Relaxed structures from a DFT study of 2H-MoS2 (P63/mmc) with P on 2.08% of the S sites (7.7×10²⁰ cm⁻³); bulk layered crystal, periodic array of neutral dopants, at the undoped r2SCAN+rVV10 lattice

They can include metastable forms, forms that only their symmetry keeps from distorting, and reference structures, such as a clean host or a free molecule. Many lattices were held, and may come from another functional.

A doped cell (24 Mo, 1 P and 47 S atoms), relaxed in r2SCAN+rVV10 on the undoped crystal's lattice:
72
Lattice="0 10.9923 0 -9.5196 5.4962 0 0 0 12.4361" pbc="T T T"
S -3.172 3.66 1.564
S 0 3.66 1.563
S -7.933 6.408 1.562
S -4.76 6.408 1.563
S -1.586 6.407 1.563
S -6.347 9.156 1.564
S -3.173 9.156 1.563
S 0 9.157 1.563
S -7.933 11.903 1.563
S -4.759 11.904 1.563
S -1.587 11.904 1.563
S -6.347 14.653 1.563
Mo 0 1.828 3.121
Mo -4.76 4.576 3.121
Mo -1.586 4.575 3.122
Mo -6.347 7.324 3.122
Mo -3.173 7.324 3.121
Mo 0 7.324 3.121
Mo -7.934 10.071 3.122
Mo -4.76 10.072 3.121
Mo -1.586 10.073 3.122
Mo -6.346 12.82 3.121
Mo -3.172 12.82 3.122
Mo -7.933 15.569 3.122
S -1.583 0.914 4.68
S -3.173 3.66 4.678
S 0 3.656 4.681
S -7.936 6.41 4.68
S -4.76 6.408 4.678
S -1.586 6.408 4.678
S -6.346 9.156 4.678
S -3.173 9.156 4.678
S 0 9.156 4.678
S -7.933 11.904 4.678
S -4.76 11.904 4.678
S -6.346 14.652 4.678
P -9.516 7.33 7.724
S -3.165 1.837 7.762
S -7.935 4.583 7.762
S -4.766 4.587 7.762
S -1.584 4.575 7.762
S -6.347 7.333 7.761
S -3.169 7.33 7.763
S -7.929 10.071 7.762
S -4.745 10.083 7.762
S -1.577 10.08 7.763
S -9.516 12.814 7.763
S -6.343 12.826 7.763
Mo -1.579 0.92 9.319
Mo -6.348 3.665 9.318
Mo -3.18 3.671 9.313
Mo -7.934 6.416 9.317
Mo -4.758 6.418 9.318
Mo -1.585 6.409 9.318
Mo -9.516 9.157 9.318
Mo -6.333 9.167 9.312
Mo -3.164 9.161 9.318
Mo -7.926 11.905 9.318
Mo -4.754 11.914 9.319
Mo -9.516 14.646 9.313
S -3.174 1.845 10.873
S -4.763 4.586 10.872
S -1.595 4.579 10.872
S -9.516 7.33 10.874
S -6.339 7.341 10.871
S -3.17 7.329 10.872
S -7.917 10.075 10.872
S -4.75 10.081 10.872
S -1.574 10.068 10.873
S -9.516 12.818 10.872
S -6.343 12.826 10.872
S -7.937 15.566 10.872
